Crystal record: MgEr2Ni2 (P4/mbm)

The starting structure is Materials Project mp-1205516.

Method
VASP relaxed the atoms and the lattice in PBE, with PBE PAW potentials (Mg, Ni_pv, Er_3), a 520 eV cutoff, Gaussian smearing of 0.1 eV and 4×4×7 k-points along the computed cell's own vectors. The spins are collinear and spin–orbit coupling is left out, so no moment has an orbital part. An atom's moment is the part within a sphere round it, so the atoms' moments needn't add up to the cell's.

Computing times, on virtual CPUs of a shared server
Method | k-points | Work | Runs | Total CPU time
PBE (VASP) | 4×4×7 | 1 cell of 10 atoms, relaxed | 6 | 9.6 h
A total includes any relaxation, mostly from another method's geometry, and further runs for band edges, spin states, other properties or references, whose cells and meshes can differ.

The 4f electrons of Er are frozen in the core, as in Er³⁺, so no computed moment includes theirs. By Hund's rules the free ion has 9 μB, from spin and orbit together, and a crystal's field can lower that. The PBE formation energy is against the pure elements, each relaxed by the same method, and has no fitted corrections. In a test on known compounds, such values lay typically 0.05 eV per atom from measured enthalpies, and over 0.18 in one case of ten. It doesn't show whether the crystal is stable against other compounds.

Structure
The crystal is tetragonal (P4/mbm). Its 10-atom cell in POSCAR format:
MgEr2Ni2
1.0
7.2761 0 0
0 7.2761 0
0 0 3.7008
Mg Ni Er
2 4 4
Direct
0 0 0
0.5 0.5 0
0.1221 0.6221 0
0.8779 0.3779 0
0.6221 0.8779 0
0.3779 0.1221 0
0.6715 0.1715 0.5
0.3285 0.8285 0.5
0.1715 0.3285 0.5
0.8285 0.6715 0.5

Spin moments in μB, without the 4f electrons of Er, in the same order of atoms:
PBE: 0.00 0.00 0.00 0.00 0.00 0.00 0.00 0.00 0.00 0.00

Results
Net spin moment of the 10-atom cell, without the 4f electrons of Er: PBE gives 0.00 μB
Formation energy: PBE gives −0.403 eV/atom
Volume: PBE gives 19.59 Å³ per atom

In PBE the state given has no atom with a moment of 0.1 μB or more, and no gap or one of under 0.1 eV. Its spins started with sizes of 1.5 μB on Ni. The crystal was first relaxed from a start with parallel spins, and two other patterns of signs were then tried at that geometry. Both ended with much the same moments as the first. An order that wasn't tried may lie lower. The relaxation kept the symmetry of the atoms and their starting spins. Any distortions of under 0.02 Å were then averaged out.